Relaxed structures: Cu3As2O8

In Cu3As2O8, one As atom in 4 was replaced by Si, Mo or Bi. All runs used one cell of 26 atoms, in which the atoms and the lattice relaxed.

Cu3As2O8 (P-1), spin-polarized, not the ground state, relaxed in r2SCAN:
{"group": "P-1", "cell": {"a": 5.042, "b": 5.482, "c": 6.348, "alpha": 71.2, "beta": 86.85, "gamma": 68.33}, "sites": [["As", "2i", 0.3608, 0.3489, 0.7821], ["Cu", "1a", 0, 0, 0], ["Cu", "2i", 0.2632, 0.1961, 0.3294], ["O", "2i", 0.1414, 0.6682, 0.6389], ["O", "2i", 0.2164, 0.2136, 0.0225], ["O", "2i", 0.3156, 0.6529, 0.1612], ["O", "2i", 0.3774, 0.1265, 0.6376]]}

Cu3As2O8 (P-1), spin-polarized, not the ground state, relaxed in B3LYP:
{"group": "P-1", "cell": {"a": 5.147, "b": 5.93, "c": 6.398, "alpha": 73.27, "beta": 87.78, "gamma": 66.32}, "sites": [["As", "2i", 0.3531, 0.3297, 0.789], ["Cu", "1a", 0, 0, 0], ["Cu", "2i", 0.2604, 0.1892, 0.3281], ["O", "2i", 0.1354, 0.6291, 0.6486], ["O", "2i", 0.2067, 0.21, 0.0189], ["O", "2i", 0.3269, 0.6841, 0.1457], ["O", "2i", 0.3851, 0.1249, 0.6346]]}

Si substituting for As in Cu3As2O8 (P-1), 1 in 4, spin-polarized, not the ground state, relaxed in r2SCAN:
26
Lattice="-2.9781 5.065 0.0096 -1.6065 -2.9573 5.9583 5.3304 2.132 5.9503" pbc="T T T"
Cu -0.021 0.062 0.021
O -2.098 3.743 1
O 0.033 2.454 2.175
O 0.248 -0.313 3.806
O -2.652 1.986 3.803
O 2.452 2.024 3.79
Cu 0.704 5.601 3.944
Cu -1.569 0.325 4.05
As -2.2 3.416 4.642
Si 2.772 3.388 4.669
O -0.567 3.545 5.007
O -1.164 0.984 5.812
O 0.91 6.099 5.82
Cu 0.388 2.117 5.916
O -0.133 -1.816 6.118
O 1.925 3.203 6.068
O 1.29 0.666 6.861
As 2.92 0.811 7.244
As -2.034 0.847 7.279
Cu 2.173 3.771 7.884
Cu 0.212 -1.235 7.971
O 3.345 2.22 8.127
O -1.56 2.275 8.097
O 0.44 4.531 8.085
O 0.726 1.732 9.808
O 2.781 0.561 10.979

Si substituting for As in Cu3As2O8 (P-1), 1 in 4, spin-polarized, not the ground state, relaxed in PBEsol (doubtful):
26
Lattice="-2.9648 5.0638 -0.0084 -1.6307 -2.9963 5.971 5.3535 2.138 5.9365" pbc="T T T"
O -2.075 3.737 0.974
O 0.08 2.5 2.182
O 0.241 -0.386 3.793
O -2.649 1.895 3.799
O 2.457 1.985 3.79
Cu 0.703 5.581 3.933
Cu -1.583 0.229 4.075
As -2.187 3.351 4.644
Si 2.79 3.376 4.658
O -0.534 3.509 5.012
O -1.138 0.988 5.786
O 0.945 6.086 5.76
Cu 0.393 2.107 5.927
Cu -1.648 -2.928 5.98
O -0.144 -1.839 6.148
O 1.934 3.173 6.074
O 1.274 0.662 6.844
As 2.926 0.827 7.211
As -2.036 0.843 7.277
Cu 2.187 3.783 7.865
Cu 0.209 -1.223 7.955
O -1.541 2.306 8.09
O 3.349 2.251 8.119
O 0.466 4.553 8.069
O 0.657 1.646 9.776
O 2.767 0.561 10.965

Si substituting for As in Cu3As2O8 (P-1), 1 in 4, spin-polarized, not the ground state, relaxed in HSE06:
26
Lattice="-2.9039 5.1893 -0.0411 -1.7098 -3.174 6.1187 5.3024 2.1865 5.96" pbc="T T T"
Cu -0.022 0.049 0.034
O -2.005 3.927 0.948
O 0.093 2.618 2.107
O -2.675 1.934 3.848
O 2.466 2.044 3.793
O 0.126 -0.509 3.915
Cu 0.776 5.726 3.919
Cu -1.57 0.327 4.097
As -2.265 3.353 4.707
Si 2.745 3.401 4.693
O -0.649 3.485 5.069
O 0.982 6.258 5.84
O -1.196 0.92 5.907
Cu 0.357 2.1 5.967
O 1.886 3.225 6.083
O -0.265 -2.021 6.234
O 1.294 0.678 6.893
As 2.901 0.837 7.299
As -2.047 0.795 7.372
Cu 2.123 3.783 7.912
Cu 0.11 -1.413 8.133
O 0.479 4.688 8.09
O -1.607 2.21 8.209
O 3.277 2.242 8.19
O 0.644 1.547 10.009
O 2.651 0.321 11.201

Si substituting for As in Cu3As2O8 (P-1), 1 in 4, spin-polarized, not the ground state, relaxed in B3LYP (doubtful: it relaxed to a cell whose proportions differ from the given one's by over 8%):
26
Lattice="-2.8423 5.3739 -0.0936 -1.8526 -3.4472 6.237 5.3716 2.308 5.9316" pbc="T T T"
Cu -0.026 0.052 0.036
O -1.887 4.119 0.868
O 0.208 2.82 2.073
O 2.535 2.13 3.763
O -2.699 1.892 3.873
Cu 0.871 5.95 3.877
O 0.004 -0.721 3.968
Cu -1.581 0.301 4.135
As -2.335 3.335 4.744
Si 2.757 3.502 4.671
O -0.719 3.477 5.13
O 1.125 6.51 5.791
O -1.188 0.862 5.969
Cu 0.352 2.121 5.989
O 1.868 3.311 6.05
O -0.42 -2.23 6.323
O 1.356 0.718 6.854
As 2.956 0.886 7.299
As -2.07 0.721 7.431
Cu 2.142 3.872 7.889
O 0.593 4.928 8.065
Cu -0.004 -1.63 8.23
O 3.277 2.315 8.2
O -1.674 2.16 8.282
O 0.509 1.37 10.094
O 2.509 0.164 11.334

Mo substituting for As in Cu3As2O8 (P-1), 1 in 4, spin-polarized, not the ground state, relaxed in r2SCAN:
26
Lattice="-3.0973 5.09 0.0489 -1.7023 -2.9396 6.0914 5.4478 2.1322 6.0345" pbc="T T T"
O -2.109 3.547 0.897
O 0.07 2.343 2.11
O 2.46 2.1 3.689
O 0.301 -0.265 3.911
O -2.657 2.053 3.888
Cu -1.436 0.522 4.084
Cu 0.271 5.289 4.193
As -2.303 3.469 4.787
Mo 2.845 3.471 4.766
O -0.636 3.599 5.12
O 3.773 1.129 5.9
O -1.217 1.023 5.978
Cu 0.295 2.166 6.185
O -3.19 3.209 6.23
O 1.819 3.314 6.272
O 1.291 0.741 7.12
As -2.167 0.759 7.394
As 2.953 0.883 7.406
Cu 0.166 -1.306 8.007
Cu 2.132 3.853 8.118
O 3.333 2.301 8.299
O 0.401 4.64 8.287
O -1.843 2.143 8.361
O 0.613 1.986 10.073
O 2.893 0.629 11.15
Cu 0.691 4.218 12.134

Mo substituting for As in Cu3As2O8 (P-1), 1 in 4, spin-polarized, not the ground state, relaxed in PBEsol:
26
Lattice="-3.0885 5.0716 0.0652 -1.712 -2.9184 6.1036 5.4298 2.1422 6.0453" pbc="T T T"
O -2.128 3.538 0.913
O 0.073 2.343 2.125
O 2.461 2.06 3.7
O 0.29 -0.248 3.913
O -2.674 2.031 3.908
Cu -1.446 0.516 4.106
Cu 0.282 5.277 4.214
Mo 2.833 3.432 4.792
As -2.301 3.459 4.812
O -0.618 3.611 5.141
O 3.749 1.172 5.89
O -1.224 1.052 5.98
Cu 0.29 2.176 6.202
O -3.191 3.203 6.274
O 1.812 3.299 6.308
O 1.256 0.746 7.137
As -2.18 0.786 7.414
As 2.931 0.911 7.42
Cu 0.154 -1.272 8.024
Cu 2.133 3.878 8.132
O 3.327 2.337 8.323
O 0.4 4.642 8.316
O -1.836 2.178 8.392
O 0.558 1.954 10.103
O 2.876 0.663 11.175
Cu 0.671 4.244 12.176

Mo substituting for As in Cu3As2O8 (P-1), 1 in 4, spin-polarized, not the ground state, relaxed in HSE06:
26
Lattice="-3.0437 5.1703 0.0248 -1.8216 -3.1069 6.2416 5.4234 2.1798 6.0343" pbc="T T T"
O -2.03 3.646 0.83
O 0.126 2.464 2.028
O 2.395 2.194 3.672
O 0.167 -0.412 4.034
O -2.688 2.022 3.957
Cu -1.521 0.463 4.181
Cu 0.311 5.181 4.217
Mo 2.821 3.48 4.782
As -2.367 3.417 4.887
O -0.721 3.536 5.231
O 3.743 1.203 5.976
O -1.261 0.963 6.063
Cu 0.255 2.15 6.241
O -3.26 3.141 6.312
O 1.79 3.334 6.299
O 1.276 0.789 7.172
As 2.928 0.938 7.449
As -2.219 0.715 7.472
Cu 0.026 -1.487 8.153
Cu 2.089 3.881 8.166
O 0.434 4.784 8.304
O -1.932 2.085 8.435
O 3.256 2.334 8.395
O 0.57 1.845 10.27
O 2.746 0.456 11.291
Cu 0.604 4.163 12.242

Mo substituting for As in Cu3As2O8 (P-1), 1 in 4, spin-polarized, not the ground state, relaxed in B3LYP:
26
Lattice="-3.0473 5.2835 0.0049 -1.8928 -3.2389 6.327 5.4592 2.2215 6.0392" pbc="T T T"
O -2.001 3.742 0.771
O 0.157 2.564 2.005
O 2.401 2.222 3.67
O -2.698 2.037 3.979
O 0.11 -0.494 4.088
Cu -1.541 0.46 4.225
Cu 0.283 5.293 4.232
Mo 2.819 3.529 4.781
As -2.414 3.446 4.926
O -0.758 3.581 5.274
O 3.778 1.188 6.004
O -1.281 0.967 6.126
Cu 0.245 2.172 6.279
O 1.786 3.376 6.313
O -3.324 3.145 6.351
O 1.292 0.8 7.198
As -2.264 0.689 7.531
As 2.951 0.939 7.487
Cu -0.043 -1.594 8.226
Cu 2.086 3.922 8.194
O 0.46 4.899 8.339
O 3.258 2.358 8.435
O -2.031 2.061 8.531
O 0.492 1.771 10.348
O 2.676 0.351 11.396
Cu 0.568 4.171 12.3

Bi substituting for As in Cu3As2O8 (P-1), 1 in 4, spin-polarized, not the ground state, relaxed in r2SCAN:
26
Lattice="-3.1358 5.118 0.048 -1.6653 -2.9212 5.9076 5.6139 2.1989 5.9762" pbc="T T T"
O -2.034 3.574 0.797
O 0.086 2.391 2.146
O 0.308 -0.343 3.694
O 2.291 1.886 3.82
O -2.618 2.035 3.832
Cu -1.396 0.499 3.971
Cu 0.489 5.604 4.03
As -2.243 3.504 4.65
Bi 3.023 3.612 4.7
O -0.598 3.655 4.988
O -1.058 1.028 5.817
O 4.022 1.211 5.822
Cu -4.674 2.152 5.905
Cu 0.402 2.221 6.005
O -3.134 3.286 6.102
O 1.756 3.47 6.292
O 1.454 0.788 6.902
As -2.08 0.801 7.185
As 3.092 0.939 7.261
Cu 0.156 -1.343 7.909
O -1.782 2.22 8.12
Cu 2.083 3.797 8.133
O 3.413 2.36 8.181
O 0.442 4.768 8.249
O 0.633 2.265 9.616
O 3.326 0.764 10.978

Bi substituting for As in Cu3As2O8 (P-1), 1 in 4, spin-polarized, not the ground state, relaxed in PBEsol (doubtful):
26
Lattice="-3.1009 5.0973 0.0402 -1.7321 -2.9715 5.9991 5.5846 2.2011 5.9794" pbc="T T T"
O -2.047 3.567 0.751
O 0.066 2.398 2.147
O 0.312 -0.418 3.771
O 2.252 1.924 3.793
O -2.636 1.907 3.906
Cu 0.541 5.733 3.968
Cu -1.462 0.305 4.086
As -2.225 3.391 4.725
Bi 2.957 3.687 4.755
O -0.568 3.535 5.089
O 4.01 1.244 5.813
O -1.095 0.951 5.883
Cu -4.707 2.122 5.936
Cu 0.368 2.127 6.053
O -3.155 3.197 6.187
O 1.717 3.328 6.429
O 1.411 0.731 6.903
As -2.152 0.764 7.257
As 3.061 0.958 7.258
Cu 0.047 -1.389 7.998
O -1.84 2.202 8.193
Cu 2.038 3.762 8.201
O 3.356 2.369 8.252
O 0.47 4.78 8.27
O 0.575 2.302 9.671
O 3.268 0.737 10.977

Bi substituting for As in Cu3As2O8 (P-1), 1 in 4, spin-polarized, not the ground state, relaxed in HSE06:
26
Lattice="-3.1003 5.1897 0.0144 -1.8069 -3.1011 6.1138 5.545 2.1873 5.9581" pbc="T T T"
O -2.006 3.649 0.74
O 0.106 2.477 2.066
O 2.291 1.923 3.769
O 0.2 -0.47 3.896
O -2.675 1.983 3.915
Cu 0.439 5.657 4.02
Cu -1.488 0.417 4.101
Bi 2.921 3.597 4.714
As -2.337 3.424 4.779
O -0.7 3.555 5.114
O 3.916 1.176 5.87
O -1.189 0.955 5.973
Cu -4.799 2.024 6.049
Cu 0.31 2.148 6.105
O -3.245 3.176 6.207
O 1.73 3.382 6.304
O 1.386 0.747 6.987
As -2.201 0.709 7.334
As 3.02 0.899 7.323
Cu 0.001 -1.492 8.054
Cu 2.089 3.823 8.127
O 0.444 4.791 8.226
O -1.969 2.1 8.304
O 3.334 2.303 8.256
O 0.429 2.048 9.857
O 3.058 0.537 11.115

Bi substituting for As in Cu3As2O8 (P-1), 1 in 4, spin-polarized, not the ground state, relaxed in B3LYP:
26
Lattice="-3.064 5.3494 -0.0353 -1.9355 -3.3417 6.2786 5.5645 2.2498 5.9494" pbc="T T T"
O -1.942 3.797 0.656
O 0.17 2.653 2.036
O 2.3 1.967 3.744
O 0.102 -0.636 4.019
O -2.708 1.952 3.965
Cu 0.487 5.874 3.955
Cu -1.53 0.364 4.181
Bi 2.883 3.676 4.714
As -2.413 3.402 4.859
O -0.778 3.519 5.229
O 3.937 1.165 5.899
O -1.23 0.882 6.076
Cu -4.903 1.93 6.163
Cu 0.274 2.128 6.177
O -3.355 3.134 6.279
O 1.694 3.414 6.332
O 1.395 0.745 7.025
As -2.267 0.633 7.435
As 3.037 0.895 7.367
Cu 2.093 3.874 8.15
Cu -0.138 -1.69 8.186
O 0.508 4.956 8.245
O 3.331 2.323 8.302
O -2.089 2.045 8.411
O 0.296 1.891 9.967
O 2.909 0.333 11.279
